Relaxed structures: MgAg6Cl8

One point defect at a time was put into MgAg6Cl8: Cl vacancy (6-fold site); Ag vacancy; Cl interstitial. The perfect cell has 30 atoms. Its lattice was held, and the atoms relaxed.

A neutral Cl vacancy (6-fold site) in MgAg6Cl8 (Fm-3m), 30-atom cell, spin-polarized, relaxed in PBEsol (VASP):
29
Lattice="3.8355 5.4243 -3.8355 3.8355 -5.4243 -3.8355 -7.6711 0 -7.6711" pbc="T T T"
Ag 0.008 -0.433 -11.573
Cl -3.778 -2.862 -11.481
Cl -0.316 2.233 -11.153
Ag -1.364 -2.618 -10.203
Ag -5.532 -2.624 -9.501
Cl 1.746 -0.124 -9.358
Cl -5.814 0.017 -9.446
Cl -1.939 -0.205 -9.329
Ag -2.248 2.759 -9.316
Ag -5.113 2.856 -9.16
Ag -3.795 0.82 -7.772
Cl -0.051 -2.622 -7.699
Ag 3.823 -0.037 -7.662
Mg -7.608 0.056 -7.695
Cl 3.743 2.653 -7.689
Mg -0.102 -0.122 -7.609
Cl -0.054 2.422 -7.558
Ag -2.431 2.875 -6.505
Cl 5.902 0.029 -5.952
Ag -2.032 -2.715 -5.871
Cl -1.889 -0.022 -5.861
Cl -5.814 0.075 -5.929
Ag 1.934 -2.737 -5.819
Cl 1.714 -0.096 -5.83
Ag 1.895 2.691 -5.733
Cl 3.835 2.951 -3.885
Ag -0.038 0.052 -3.847
Cl 0.178 2.739 -3.703
Cl -1.734 0.051 -1.815

A neutral Ag vacancy in MgAg6Cl8 (Fm-3m), 30-atom cell, spin-polarized, relaxed in PBEsol (VASP):
{"group": "Pmmm", "cell": {"a": 7.671, "b": 7.671, "c": 10.849}, "sites": [["Ag", "8A", 0.2534, 0.2477, 0.2437], ["Ag", "1d", 0.5, 0, 0.5], ["Ag", "1e", 0, 0.5, 0], ["Ag", "1g", 0, 0.5, 0.5], ["Cl", "2q", 0, 0, 0.2353], ["Cl", "2r", 0, 0.5, 0.2547], ["Cl", "2s", 0.5, 0, 0.2598], ["Cl", "2t", 0.5, 0.5, 0.2673], ["Cl", "4y", 0.2282, 0.234, 0], ["Cl", "4z", 0.2662, 0.2696, 0.5], ["Mg", "1a", 0, 0, 0], ["Mg", "1h", 0.5, 0.5, 0.5]]}

A neutral Cl interstitial in MgAg6Cl8 (Fm-3m), 30-atom cell, relaxed in PBEsol (VASP):
31
Lattice="3.8355 5.4243 -3.8355 3.8355 -5.4243 -3.8355 -7.6711 0 -7.6711" pbc="T T T"
Ag -1.886 2.585 -13.362
Cl -3.737 -3.089 -11.469
Cl -0.229 -2.846 -11.54
Ag -0.105 -0.14 -11.538
Cl -2.467 4.747 -9.867
Ag -2.047 2.329 -9.803
Cl 1.848 -0.339 -9.724
Ag -1.726 -3.289 -9.424
Ag 1.595 -2.878 -9.438
Cl -5.721 -0.176 -9.35
Cl -1.735 -0.058 -9.282
Ag 3.983 0.217 -8.148
Cl 0.256 2.542 -7.986
Cl -3.673 -2.875 -7.825
Mg 0.389 0.093 -7.822
Cl 3.979 -2.489 -7.629
Ag -3.642 -0.199 -7.401
Cl 0.004 -2.254 -7.299
Cl 2.349 0.129 -6.177
Ag 1.868 2.821 -6.035
Cl 5.815 -0.012 -5.926
Ag 2.151 -2.543 -5.721
Ag -1.961 -1.829 -5.702
Cl -0.773 0.487 -5.722
Cl -3.722 0.411 -4.952
Cl 3.583 2.707 -4.109
Mg 3.691 5.269 -3.966
Cl 0.248 -2.547 -3.892
Ag 0.861 0.268 -3.848
Cl -1.669 0.075 -2.014
Ag 1.907 2.68 -1.949
